Relaxed structures: La3RuTe2

In La3RuTe2, one La atom in 15 (6-fold site) was replaced by K, Ba or Er. All runs used one cell of 30 atoms, in which the atoms and the lattice relaxed.

La3RuTe2 (I4/mmm), relaxed in r2SCAN (VASP):
{"group": "I4/mmm", "cell": {"a": 4.521, "c": 18.936}, "sites": [["La", "2a", 0, 0, 0], ["La", "4e", 0, 0, 0.3627], ["Ru", "2b", 0, 0, 0.5], ["Te", "4e", 0, 0, 0.1753]]}

La3RuTe2 (I4/mmm), relaxed in PBEsol (VASP):
{"group": "I4/mmm", "cell": {"a": 4.429, "c": 18.68}, "sites": [["La", "2a", 0, 0, 0], ["La", "4e", 0, 0, 0.3609], ["Ru", "2b", 0, 0, 0.5], ["Te", "4e", 0, 0, 0.1768]]}

K substituting for La (6-fold site) in La3RuTe2 (I4/mmm), 1 in 15, relaxed in r2SCAN (VASP):
{"group": "I4/m", "cell": {"a": 10.211, "c": 18.713}, "sites": [["K", "2a", 0, 0, 0], ["La", "4e", 0, 0, 0.3537], ["La", "8h", 0.101, 0.7228, 0.5], ["La", "16i", 0.0947, 0.689, 0.1344], ["Ru", "2b", 0, 0, 0.5], ["Ru", "8h", 0.0945, 0.6209, 0], ["Te", "4e", 0, 0, 0.1716], ["Te", "16i", 0.1062, 0.7046, 0.3227]]}

K substituting for La (6-fold site) in La3RuTe2 (I4/mmm), 1 in 15, relaxed in PBEsol (VASP):
{"group": "I4/m", "cell": {"a": 9.993, "c": 18.466}, "sites": [["K", "2a", 0, 0, 0], ["La", "4e", 0, 0, 0.3528], ["La", "8h", 0.1042, 0.7227, 0.5], ["La", "16i", 0.0952, 0.6898, 0.1367], ["Ru", "2b", 0, 0, 0.5], ["Ru", "8h", 0.0914, 0.6215, 0], ["Te", "4e", 0, 0, 0.1732], ["Te", "16i", 0.1059, 0.7041, 0.3214]]}

Ba substituting for La (6-fold site) in La3RuTe2 (I4/mmm), 1 in 15, relaxed in r2SCAN (VASP):
{"group": "I4/m", "cell": {"a": 10.178, "c": 18.849}, "sites": [["Ba", "2a", 0, 0, 0], ["La", "4e", 0, 0, 0.357], ["La", "8h", 0.1023, 0.718, 0.5], ["La", "16i", 0.0955, 0.6878, 0.1357], ["Ru", "2b", 0, 0, 0.5], ["Ru", "8h", 0.0917, 0.6322, 0], ["Te", "4e", 0, 0, 0.1747], ["Te", "16i", 0.106, 0.7048, 0.3232]]}

Ba substituting for La (6-fold site) in La3RuTe2 (I4/mmm), 1 in 15, relaxed in PBEsol (VASP):
{"group": "I4/m", "cell": {"a": 9.962, "c": 18.591}, "sites": [["Ba", "2a", 0, 0, 0], ["La", "4e", 0, 0, 0.3558], ["La", "8h", 0.1051, 0.7179, 0.5], ["La", "16i", 0.0954, 0.689, 0.1379], ["Ru", "2b", 0, 0, 0.5], ["Ru", "8h", 0.0858, 0.6322, 0], ["Te", "4e", 0, 0, 0.176], ["Te", "16i", 0.1058, 0.7047, 0.3218]]}
